Crystal record: CsMnVF6 (Imma)

The starting structure is Materials Project mp-1225934.

VASP relaxed the atoms and the lattice in PBE+U, with PBE PAW potentials (F, V_pv, Mn_pv, Cs_sv), a 520 eV cutoff, Gaussian smearing of 0.05 eV, U = 3.25 eV on V d, U = 3.9 eV on Mn d and 4×4×4 k-points along the computed cell's own vectors. r2SCAN was run once at that geometry, with no U, from the same starting spins. The spins are collinear and spin–orbit coupling is left out, so no moment has an orbital part. An atom's moment is the part within a sphere round it, so the atoms' moments needn't add up to the cell's. In a test, such moments on V to Ni lay typically 0.2 to 0.4 μB from measured ordered moments. In a test, a search of spin orders like the one below ended with antiparallel spins for three in four known antiferromagnets, and with parallel ones for seven in eight ferromagnets.

Computing times, on virtual CPUs of a shared Intel Xeon server
Method | k-points | Work | Runs | Total CPU time
PBE+U (VASP) | 4×4×4 | 1 cell of 18 atoms, relaxed | 7 | 19 h
r2SCAN (VASP) | 4×4×4 | 1 cell of 18 atoms, fixed geometry | 1 | 4.7 h
A total includes any relaxation, mostly from another method's geometry, and further runs for band edges, spin states, other properties or references, whose cells and meshes can differ.

The PBE+U formation energy is against the pure elements, each relaxed by the same method but with no U on V or Mn. It includes the fitted corrections of Wang et al. (2021) that the Materials Project uses: −0.462 eV for each F, −1.700 eV for each V and −1.668 eV for each Mn. In a test on known compounds, such values lay typically 0.05 eV per atom from measured enthalpies, and over 0.18 in one case of ten. It doesn't show whether the crystal is stable against other compounds.

The crystal is orthorhombic (Imma). Its 18-atom cell in fractional coordinates:
a, b, c = 7.643, 7.643, 7.643 Å; α, β, γ = 120.23°, 119.46°, 90.27°
F 0.1947 0.9447 0.25
F 0.5807 0.3307 0.25
F 0.1659 0.9399 0.8594
F 0.5805 0.3065 0.6406
F 0.1659 0.3065 0.226
F 0.5805 0.9399 0.274
F 0.8053 0.0553 0.75
F 0.4193 0.6693 0.75
F 0.8341 0.0601 0.1406
F 0.4195 0.6935 0.3594
F 0.8341 0.6935 0.774
F 0.4195 0.0601 0.726
V 0.5 0 0.5
V 0 0 0
Mn 0.5 0.5 0.5
Mn 0.5 0 0
Cs 0.1279 0.3779 0.75
Cs 0.8721 0.6221 0.25

Spin moments in μB, in the same order of atoms:
PBE+U: 0.00 0.00 −0.01 0.01 0.02 −0.02 0.00 0.00 −0.01 0.01 0.02 −0.02 1.90 −1.90 4.67 −4.67 0.00 0.00
r2SCAN: 0.00 0.00 −0.02 0.02 0.02 −0.02 0.00 0.00 −0.02 0.02 0.02 −0.02 1.86 −1.86 4.60 −4.60 0.00 0.00

Net spin moment of the 18-atom cell: PBE+U gives 0.00 μB, r2SCAN gives 0.00 μB
Formation energy: PBE+U gives −3.170 eV/atom
Volume: PBE+U gives 17.58 Å³ per atom

In PBE+U the state given has antiparallel spins that cancel, and a gap at the computed k-points. Its spins started with sizes of 3 μB on V and 5 μB on Mn. The crystal was first relaxed from a start with parallel spins, and two other patterns of signs were then tried at that geometry. The lower lay 3 meV per atom of Mn or V below the first state, so it was relaxed in its turn and is the one given. The first had parallel spins, with a net moment of 14.00 μB for this cell. So small a difference leaves the true order open. The relaxation kept the symmetry of the atoms and their starting spins. Any distortions of under 0.02 Å were then averaged out.